Relaxed structures: BeSe

In BeSe, a fraction x of the Se atoms was replaced by S. Every composition used one cell of 8 atoms with 4 of these sites, and the atoms and the lattice relaxed.

BeSe (P4/nmm), relaxed in LDA (Quantum ESPRESSO):
{"group": "P4/nmm", "origin": 2, "cell": {"a": 3.57, "c": 5.48}, "sites": [["Be", "2a", 0.25, 0.75, 0], ["Se", "2c", 0.25, 0.25, 0.7557]]}

BeSe (P4/nmm), relaxed in SCAN+rVV10 (VASP):
{"group": "P4/nmm", "origin": 2, "cell": {"a": 3.627, "c": 5.693}, "sites": [["Be", "2a", 0.25, 0.75, 0], ["Se", "2c", 0.25, 0.25, 0.7649]]}

Be4Se3S (I4mm), relaxed in rVV10 (our DFT code):
{"group": "I4mm", "cell": {"a": 5.108, "c": 11.16}, "sites": [["Be", "8c", 0.2465, 0.2465, 0.752], ["S", "2a", 0, 0, 0.8582], ["Se", "2a", 0, 0, 0.3746], ["Se", "4b", 0, 0.5, 0.1296]]}

Be4Se3S (I4mm), relaxed in r2SCAN+D3(BJ) (our DFT code):
{"group": "I4mm", "cell": {"a": 5.066, "c": 11.106}, "sites": [["Be", "8c", 0.2468, 0.2468, 0.7519], ["S", "2a", 0, 0, 0.8578], ["Se", "2a", 0, 0, 0.3729], ["Se", "4b", 0, 0.5, 0.1309]]}

Be2SeS (Imma), relaxed in rVV10 (our DFT code):
{"group": "Imma", "cell": {"a": 5.034, "b": 5.064, "c": 11.031}, "sites": [["Be", "8g", 0.25, 0.0063, 0.75], ["S", "4e", 0, 0.25, 0.6418], ["Se", "4e", 0, 0.25, 0.1249]]}

Be2SeS (Imma), relaxed in r2SCAN+D3(BJ) (our DFT code):
{"group": "Imma", "cell": {"a": 4.997, "b": 5.022, "c": 10.977}, "sites": [["Be", "8g", 0.25, 0.0059, 0.25], ["S", "4e", 0, 0.25, 0.142], ["Se", "4e", 0, 0.25, 0.6265]]}

Be2SeS (Imma), relaxed in LDA (Quantum ESPRESSO):
{"group": "Imma", "cell": {"a": 4.925, "b": 4.952, "c": 10.73}, "sites": [["Be", "8g", 0.25, 0.0059, 0.25], ["S", "4e", 0, 0.25, 0.3609], ["Se", "4e", 0, 0.25, 0.8769]]}

Be2SeS (Imma), relaxed in SCAN+rVV10 (VASP):
{"group": "Imma", "cell": {"a": 5.003, "b": 5.028, "c": 11.109}, "sites": [["Be", "8g", 0.25, 0.006, 0.25], ["S", "4e", 0, 0.25, 0.1434], ["Se", "4e", 0, 0.25, 0.6274]]}

Be4SeS3 (I4mm), relaxed in rVV10 (our DFT code):
{"group": "I4mm", "cell": {"a": 4.996, "c": 10.788}, "sites": [["Be", "8c", 0.2472, 0.2472, 0.7521], ["S", "2a", 0, 0, 0.6407], ["S", "4b", 0, 0.5, 0.3639], ["Se", "2a", 0, 0, 0.1232]]}

Be4SeS3 (I4mm), relaxed in r2SCAN+D3(BJ) (our DFT code):
{"group": "I4mm", "cell": {"a": 4.959, "c": 10.733}, "sites": [["Be", "8c", 0.2473, 0.2473, 0.7519], ["S", "2a", 0, 0, 0.6408], ["S", "4b", 0, 0.5, 0.3634], ["Se", "2a", 0, 0, 0.1247]]}

BeS (P4/nmm), relaxed in HSE06+D3 (VASP):
{"group": "P4/nmm", "origin": 2, "cell": {"a": 3.452, "c": 5.371}, "sites": [["Be", "2a", 0.25, 0.75, 0], ["S", "2c", 0.25, 0.25, 0.775]]}

BeS (P4/nmm), relaxed in rVV10 (our DFT code):
{"group": "P4/nmm", "origin": 2, "cell": {"a": 3.496, "c": 5.26}, "sites": [["Be", "2a", 0.25, 0.75, 0], ["S", "2c", 0.25, 0.25, 0.769]]}

BeS (P4/nmm), relaxed in LDA (Quantum ESPRESSO):
{"group": "P4/nmm", "origin": 2, "cell": {"a": 3.422, "c": 5.124}, "sites": [["Be", "2a", 0.25, 0.75, 0], ["S", "2c", 0.25, 0.25, 0.7638]]}

BeS (P4/nmm), relaxed in SCAN+rVV10 (VASP):
{"group": "P4/nmm", "origin": 2, "cell": {"a": 3.476, "c": 5.273}, "sites": [["Be", "2a", 0.25, 0.75, 0], ["S", "2c", 0.25, 0.25, 0.7715]]}
